Relaxed structures: Pt3Ag2

Films of Pt3Ag2 were cut with (0001), (10-10) or (10-11) faces. Each has the bulk's composition, and bare surfaces. The in-plane lattice was held at the bulk's, and all atoms relaxed.

The (0001) surface of Pt3Ag2 (P-3m1), 11.8 Å film, relaxed in r2SCAN:
5
Lattice="2.7656 0 0 -1.3828 2.395 0 0 0 22.4466" pbc="T T F"
Pt 0 1.597 6.453
Ag 1.383 0.798 8.82
Pt 0 0 11.223
Ag 0 1.597 13.627
Pt 1.383 0.798 15.994

The (0001) surface of Pt3Ag2 (P-3m1), 11.8 Å film, relaxed in PBEsol:
5
Lattice="2.7514 0 0 -1.3757 2.3828 0 0 0 22.4466" pbc="T T F"
Pt 0 1.589 6.511
Ag 1.376 0.794 8.853
Pt 0 0 11.223
Ag 0 1.589 13.593
Pt 1.376 0.794 15.936

The (10-10) surface of Pt3Ag2 (P-3m1), 9.5 Å film, relaxed in r2SCAN:
20
Lattice="2.7656 0 0 0 11.9942 0 0 0 21.7468" pbc="T T F"
Pt 0 6.729 6.563
Ag 0 2.302 6.687
Pt 1.383 11.914 7.424
Ag 0 9.442 7.544
Pt 0 4.748 8.248
Pt 1.383 7.161 8.832
Ag 1.383 2.394 9.096
Pt 0 0.014 9.728
Ag 1.383 9.613 10.133
Pt 1.383 4.727 10.62
Pt 0 7.267 11.127
Ag 0 2.381 11.614
Pt 1.383 11.98 12.019
Ag 0 9.6 12.651
Pt 0 4.833 12.914
Pt 1.383 7.246 13.499
Ag 1.383 2.552 14.202
Pt 0 0.08 14.322
Ag 1.383 9.692 15.06
Pt 1.383 5.265 15.184

The (10-10) surface of Pt3Ag2 (P-3m1), 9.5 Å film, relaxed in PBEsol:
20
Lattice="2.7514 0 0 0 11.8357 0 0 0 21.7468" pbc="T T F"
Pt 0 6.723 6.6
Ag 0 2.293 6.673
Pt 1.376 11.788 7.426
Ag 0 9.361 7.651
Pt 0 4.7 8.212
Pt 1.376 7.078 8.868
Ag 1.376 2.372 9.061
Pt 0 0.016 9.725
Ag 1.376 9.487 10.207
Pt 1.376 4.691 10.58
Pt 0 7.144 11.166
Ag 0 2.349 11.54
Pt 1.376 11.82 12.022
Ag 0 9.464 12.686
Pt 0 4.758 12.878
Pt 1.376 7.136 13.534
Ag 1.376 2.474 14.095
Pt 0 0.047 14.321
Pt 1.376 5.112 15.147
Ag 1.376 9.543 15.074

The (10-11) surface of Pt3Ag2 (P-3m1), 9.4 Å film, relaxed in r2SCAN:
20
Lattice="2.7656 0 0 -1.3828 12.231 0 0 0 22.1974" pbc="T T F"
Ag 0 10.172 6.386
Pt 1.383 7.896 7.335
Pt 1.383 0.535 7.687
Pt 0 5.707 8.01
Ag 1.383 3.25 8.366
Ag 1.383 10.596 8.789
Pt 0 8.337 9.661
Pt 0 1.015 9.941
Pt 1.383 5.905 10.317
Ag 0 3.576 10.945
Ag 0 11.054 11.252
Pt 1.383 8.725 11.88
Pt 1.383 1.384 12.257
Pt 0 6.292 12.536
Ag 1.383 4.034 13.408
Ag 1.383 11.38 13.832
Pt 0 8.922 14.188
Pt 0 1.864 14.511
Pt 1.383 6.734 14.862
Ag 0 4.458 15.812

The (10-11) surface of Pt3Ag2 (P-3m1), 9.4 Å film, relaxed in PBEsol:
20
Lattice="2.7514 0 0 -1.3757 12.0731 0 0 0 22.1974" pbc="T T F"
Ag 0 10.039 6.412
Pt 1.376 7.786 7.351
Pt 1.376 0.508 7.695
Pt 0 5.608 8.013
Ag 1.376 3.19 8.446
Ag 1.376 10.44 8.793
Pt 0 8.204 9.666
Pt 0 1.005 9.936
Pt 1.376 5.832 10.307
Ag 0 3.534 10.983
Ag 0 10.907 11.214
Pt 1.376 8.609 11.89
Pt 1.376 1.363 12.261
Pt 0 6.237 12.531
Ag 1.376 4.001 13.405
Ag 1.376 11.252 13.751
Pt 0 8.833 14.184
Pt 0 1.86 14.503
Pt 1.376 6.655 14.847
Ag 0 4.402 15.786
